MnCoPt6 (P4/mmm)

The starting structure is that of Ni3Fe (Pm-3m), with Fe replaced by equal parts of Mn and Co and Ni replaced by Pt in one ordered arrangement.

Structure relaxed by PBEsol in the program VASP. Also run on that structure: all-electron LDA (FLEUR). Relaxed separately: the machine-learned potential PET-OMat-S.

Computing times, on virtual CPUs of a shared Intel Xeon server
Method | k-points | One run
PBEsol (VASP) | 10×10×5 | not given
LDA (FLEUR) | 10×10×5 | 14 min on 2 CPUs
PET-OMat-S | n/a | under 1 s on 1 CPU
One run is the wall time to compute the 8-atom cell from scratch, at fixed geometry with those k-points, plus any analysis of its bands, orbitals and charges, which differs between methods.

The formation energy's elemental references include antiferromagnetic fcc Mn. The density of states is a broadened average over interpolated bands, and can be 20% or more from the value at the Fermi level itself. Bulk MnCoPt6 was computed with parallel spins. At its relaxed geometry under PBEsol, one antiparallel start ends about 75 meV per magnetic atom higher, and no other order was tried. The k-mesh alone can make changes of about 3% in the density of states, so its trend here is hardly resolved.

The crystal is tetragonal (P4/mmm). Its primitive cell in fractional coordinates:
a, b, c = 3.849, 3.849, 7.728 Å; α, β, γ = 90°, 90°, 90°
Mn 0 0 0
Co 0 0 0.5
Pt 0.5 0.5 0
Pt 0.5 0 0.2531
Pt 0 0.5 0.2531
Pt 0.5 0.5 0.5
Pt 0.5 0 0.7469
Pt 0 0.5 0.7469

At 0 K, PET-OMat-S finds no imaginary vibration in a supercell of 32 atoms.

Property | PBEsol | PET-OMat-S | LDA
Formation energy (eV/atom) | −0.170 | −0.212 | n/a
Spin moment per atom (μB) | 0.91 | n/a | 0.86
Volume per atom (Å³) | 14.31 | 14.90 | n/a
Bulk modulus (GPa) | n/a | 202 | n/a
Density of states at E_F (states/eV per atom) | 1.20 | n/a | 1.37

It has no band gap in PBEsol, and the states at the Fermi level are mainly Pt d and Co d.